Computed properties of Cd5Mg2Te7 (R3m)

This crystal was built from Cd5Zn2Te7 (R3m; itself made from CdTe by substitution) by replacing Zn by Mg.

VASP relaxed the cell in HSE06, with PBE PAW potentials (Mg, Cd, Te_GW), a 450 eV cutoff, Gaussian smearing of 0.02 eV, 25% exact exchange screened at 0.2 1/Å, and energies, forces and stresses corrected to twice the k-points along each axis by r2SCAN's change. A copy was also relaxed with r2SCAN (VASP) and the machine-learned potential MACE-MPA-0.

Computing times, on virtual CPUs of a shared AMD EPYC server
Method | k-points | One run
HSE06 (VASP) | 3×3×3 | 9.9 min on 16 CPUs
r2SCAN (VASP) | 6×6×6 | 4.3 min on 16 CPUs
MACE-MPA-0 | n/a | under 1 s on 1 CPU
One run is the wall time to compute the 14-atom cell from scratch, at fixed geometry with those k-points, plus any analysis of its bands, orbitals and charges, which differs between methods. Semilocal runs correct the energies, forces and stresses of HSE06 (VASP) for a coarse k-mesh, and a single run's time leaves them out.

Spin-orbit coupling is left out of the properties listed below, though the crystal holds Te. The HSE06 k-mesh is coarse, which can put its gap about 0.1 eV off.

data_Cd5Mg2Te7
_symmetry_space_group_name_H-M 'R3m'
_symmetry_Int_Tables_number 160
_cell_length_a 4.623
_cell_length_b 4.623
_cell_length_c 79.091
_cell_angle_alpha 90
_cell_angle_beta 90
_cell_angle_gamma 120
loop_
_atom_site_label
_atom_site_fract_x
_atom_site_fract_y
_atom_site_fract_z
Mg1 0 0 0.1427
Mg2 0 0 0.2854
Cd1 0 0 0.9996
Cd2 0 0 0.7143
Cd3 0 0 0.4291
Cd4 0 0 0.857
Cd5 0 0 0.5717
Te1 0 0 0.0355
Te2 0 0 0.7502
Te3 0 0 0.465
Te4 0 0 0.1781
Te5 0 0 0.8929
Te6 0 0 0.6077
Te7 0 0 0.3207

Property | HSE06 | r2SCAN | MACE-MPA-0
Band gap (eV) | 1.86 | 1.49 | n/a
Formation energy (eV/atom) | −0.714 | −0.703 | −0.606
Volume per atom (Å³) | 34.85 | 34.81 | 36.18
Bulk modulus (GPa) | n/a | n/a | 33

In HSE06 the gap is direct; the valence edge is mainly Te p; the conduction edge is mainly Te s and Cd s. Local-orbital LDA in the program SIESTA disagrees on the band gap, giving 0.82 eV. PBEsol in the program Quantum ESPRESSO disagrees on the band gap, giving 0.94 eV.

At 0 K, MACE-MPA-0 finds no imaginary vibration in a supercell of 56 atoms.